Relaxed structures: Hf2VN3

Films of Hf2VN3 with (10-10) faces were cut to different thicknesses. Each has the bulk's composition, and bare surfaces. Indices refer to the conventional cell of the ordered crystal (P-3m1). On the cubic axes of the simpler crystal in which V and Hf aren't told apart, (10-10) is of the type {211}. The in-plane lattice was held at the bulk's, and all atoms relaxed.

The (10-10) surface of Hf2VN3 (P-3m1), 5.4 Å film, relaxed in r2SCAN (doubtful):
12
Lattice="3.1503 0 0 0 7.4613 0 0 0 17.5058" pbc="T T F"
N 0 0.69 6.645
Hf 0 5.303 6.679
V 1.575 0.143 7.434
N 1.575 3.892 7.382
Hf 0 2.46 8.023
N 0 6.226 8.441
N 1.575 1.235 9.064
Hf 1.575 5.001 9.482
N 0 3.569 10.123
V 0 7.319 10.072
Hf 1.575 2.158 10.827
N 1.575 6.771 10.861

The (10-10) surface of Hf2VN3 (P-3m1), 5.4 Å film, relaxed in PBEsol (doubtful):
12
Lattice="3.1206 0 0 0 7.4428 0 0 0 17.5058" pbc="T T F"
N 0 0.671 6.68
Hf 0 5.257 6.67
N 1.56 3.878 7.368
V 1.56 0.118 7.497
Hf 0 2.468 8.05
N 0 6.212 8.427
N 1.56 1.231 9.078
Hf 1.56 4.975 9.456
V 0 7.324 10.009
N 0 3.564 10.138
Hf 1.56 2.186 10.835
N 1.56 6.772 10.825

The (10-10) surface of Hf2VN3 (P-3m1), 8.1 Å film, relaxed in r2SCAN (doubtful):
18
Lattice="3.1503 0 0 0 7.4613 0 0 0 20.2092" pbc="T T F"
Hf 0 5.306 6.602
N 0 0.72 6.682
N 1.575 3.875 7.324
V 1.575 0.147 7.468
Hf 0 2.437 8.044
N 0 6.253 8.399
N 1.575 1.219 9.143
Hf 1.575 5.064 9.319
V 0 0 10.105
N 0 3.731 10.105
Hf 1.575 2.397 10.89
N 1.575 6.242 11.066
N 0 1.208 11.81
Hf 0 5.024 12.165
V 1.575 7.314 12.742
N 1.575 3.587 12.885
N 0 6.741 13.527
Hf 0 2.155 13.607

The (10-10) surface of Hf2VN3 (P-3m1), 8.1 Å film, relaxed in PBEsol (doubtful):
18
Lattice="3.1206 0 0 0 7.4428 0 0 0 20.2092" pbc="T T F"
Hf 0 5.265 6.626
N 0 0.716 6.725
N 1.56 3.861 7.313
V 1.56 0.14 7.526
Hf 0 2.457 8.097
N 0 6.259 8.407
N 1.56 1.197 9.165
Hf 1.56 5.04 9.312
V 0 0 10.105
N 0 3.721 10.105
Hf 1.56 2.403 10.898
N 1.56 6.246 11.044
N 0 1.184 11.802
Hf 0 4.986 12.112
V 1.56 7.302 12.683
N 1.56 3.582 12.896
N 0 6.727 13.485
Hf 0 2.177 13.583

The (10-10) surface of Hf2VN3 (P-3m1), 10.8 Å film, relaxed in r2SCAN (doubtful):
24
Lattice="3.1503 0 0 0 7.4613 0 0 0 22.9127" pbc="T T F"
Hf 0 5.25 6.57
N 0 0.757 6.711
N 1.575 3.836 7.293
V 1.575 0.146 7.477
Hf 0 2.46 8.063
N 0 6.239 8.338
N 1.575 1.206 9.169
Hf 1.575 5.038 9.243
N 0 3.685 10.068
V 0 7.319 10.053
Hf 1.575 2.329 10.953
N 1.575 6.325 11.043
N 0 1.137 11.869
Hf 0 5.132 11.96
N 1.575 3.776 12.844
V 1.575 0.142 12.86
Hf 0 2.423 13.67
N 0 6.255 13.744
N 1.575 1.222 14.575
Hf 1.575 5.002 14.85
V 0 7.315 15.435
N 0 3.625 15.62
N 1.575 6.704 16.201
Hf 1.575 2.211 16.342

The (10-10) surface of Hf2VN3 (P-3m1), 10.8 Å film, relaxed in PBEsol (doubtful):
24
Lattice="3.1206 0 0 0 7.4428 0 0 0 22.9127" pbc="T T F"
Hf 0 5.202 6.607
N 0 0.755 6.765
N 1.56 3.825 7.295
V 1.56 0.14 7.553
Hf 0 2.47 8.118
N 0 6.239 8.357
N 1.56 1.192 9.199
Hf 1.56 5.016 9.254
V 0 7.329 10.046
N 0 3.68 10.083
Hf 1.56 2.338 10.975
N 1.56 6.339 11.029
N 0 1.104 11.884
Hf 0 5.105 11.937
N 1.56 3.763 12.829
V 1.56 0.114 12.866
Hf 0 2.427 13.659
N 0 6.251 13.714
N 1.56 1.204 14.556
Hf 1.56 4.973 14.795
V 0 7.302 15.36
N 0 3.618 15.617
N 1.56 6.688 16.148
Hf 1.56 2.241 16.306
